Relaxed structures: GeSi2O6

In GeSi2O6, every Ge atom was replaced by Zr, Sn or Hf. Each began in the structure of GeSi2O6, and the atoms and the lattice relaxed within its symmetry.

SnSi2O6 (C222), held on the lattice of GeSi2O6, relaxed in PBEsol (Quantum ESPRESSO):
{"group": "C222", "cell": {"a": 5.143, "b": 9.044, "c": 5.667}, "sites": [["O", "4g", 0, 0.2539, 0], ["O", "8l", 0.2381, 0.1024, 0.6775], ["Si", "4k", 0.25, 0.25, 0.8351], ["Sn", "2c", 0, 0.5, 0.5]]}
